Relaxed structures: Mg9InGa2

In Mg9InGa2, every Ga atom was replaced by Al, Si or Sn. Each began in the structure of Mg9InGa2, and the atoms and the lattice relaxed within its symmetry.

Mg9InGa2 (P4/mmm), relaxed in PBEsol (VASP):
{"group": "P4/mmm", "cell": {"a": 4.35, "c": 13.146}, "sites": [["Ga", "2h", 0.5, 0.5, 0.3359], ["In", "1c", 0.5, 0.5, 0], ["Mg", "1a", 0, 0, 0], ["Mg", "2e", 0, 0.5, 0.5], ["Mg", "2g", 0, 0, 0.3368], ["Mg", "4i", 0, 0.5, 0.1743]]}

Mg9InGa2 (P4/mmm), relaxed in SG4 (VASP):
{"group": "P4/mmm", "cell": {"a": 4.351, "c": 13.144}, "sites": [["Ga", "2h", 0.5, 0.5, 0.336], ["In", "1c", 0.5, 0.5, 0], ["Mg", "1a", 0, 0, 0], ["Mg", "2e", 0, 0.5, 0.5], ["Mg", "2g", 0, 0, 0.3368], ["Mg", "4i", 0, 0.5, 0.1744]]}

Mg9InAl2 (P4/mmm), relaxed in PBEsol (VASP):
{"group": "P4/mmm", "cell": {"a": 4.38, "c": 13.22}, "sites": [["Al", "2h", 0.5, 0.5, 0.3353], ["In", "1c", 0.5, 0.5, 0], ["Mg", "1a", 0, 0, 0], ["Mg", "2e", 0, 0.5, 0.5], ["Mg", "2g", 0, 0, 0.3357], ["Mg", "4i", 0, 0.5, 0.1725]]}

Mg9InAl2 (P4/mmm), relaxed in SG4 (VASP):
{"group": "P4/mmm", "cell": {"a": 4.38, "c": 13.214}, "sites": [["Al", "2h", 0.5, 0.5, 0.3353], ["In", "1c", 0.5, 0.5, 0], ["Mg", "1a", 0, 0, 0], ["Mg", "2e", 0, 0.5, 0.5], ["Mg", "2g", 0, 0, 0.3358], ["Mg", "4i", 0, 0.5, 0.1726]]}

Mg9InSi2 (P4/mmm), relaxed in PBEsol (VASP):
{"group": "P4/mmm", "cell": {"a": 4.293, "c": 13.011}, "sites": [["In", "1c", 0.5, 0.5, 0], ["Mg", "1a", 0, 0, 0], ["Mg", "2e", 0, 0.5, 0.5], ["Mg", "2g", 0, 0, 0.3393], ["Mg", "4i", 0, 0.5, 0.1778], ["Si", "2h", 0.5, 0.5, 0.3372]]}

Mg9InSi2 (P4/mmm), relaxed in SG4 (VASP):
{"group": "P4/mmm", "cell": {"a": 4.29, "c": 12.999}, "sites": [["In", "1c", 0.5, 0.5, 0], ["Mg", "1a", 0, 0, 0], ["Mg", "2e", 0, 0.5, 0.5], ["Mg", "2g", 0, 0, 0.3395], ["Mg", "4i", 0, 0.5, 0.1782], ["Si", "2h", 0.5, 0.5, 0.3374]]}

Mg9InSn2 (P4/mmm), relaxed in SG4 (VASP):
{"group": "P4/mmm", "cell": {"a": 4.435, "c": 13.409}, "sites": [["In", "1c", 0.5, 0.5, 0], ["Mg", "1a", 0, 0, 0], ["Mg", "2e", 0, 0.5, 0.5], ["Mg", "2g", 0, 0, 0.3332], ["Mg", "4i", 0, 0.5, 0.1658], ["Sn", "2h", 0.5, 0.5, 0.3331]]}

Mg9InSn2 (P4/mmm), held on the lattice of Mg9InGa2, relaxed in r2SCAN (VASP):
{"group": "P4/mmm", "cell": {"a": 4.344, "c": 13.146}, "sites": [["In", "1c", 0.5, 0.5, 0], ["Mg", "1a", 0, 0, 0], ["Mg", "2e", 0, 0.5, 0.5], ["Mg", "2g", 0, 0, 0.3333], ["Mg", "4i", 0, 0.5, 0.1655], ["Sn", "2h", 0.5, 0.5, 0.333]]}

Mg9InSn2 (P4/mmm), held on the lattice of Mg9InGa2, relaxed in PBEsol (VASP):
{"group": "P4/mmm", "cell": {"a": 4.35, "c": 13.146}, "sites": [["In", "1c", 0.5, 0.5, 0], ["Mg", "1a", 0, 0, 0], ["Mg", "2e", 0, 0.5, 0.5], ["Mg", "2g", 0, 0, 0.3331], ["Mg", "4i", 0, 0.5, 0.1654], ["Sn", "2h", 0.5, 0.5, 0.3328]]}

Mg9InSn2 (P4/mmm), held on the lattice of Mg9InGa2, relaxed in SG4 (VASP):
{"group": "P4/mmm", "cell": {"a": 4.351, "c": 13.144}, "sites": [["In", "1c", 0.5, 0.5, 0], ["Mg", "1a", 0, 0, 0], ["Mg", "2e", 0, 0.5, 0.5], ["Mg", "2g", 0, 0, 0.3331], ["Mg", "4i", 0, 0.5, 0.1656], ["Sn", "2h", 0.5, 0.5, 0.3329]]}
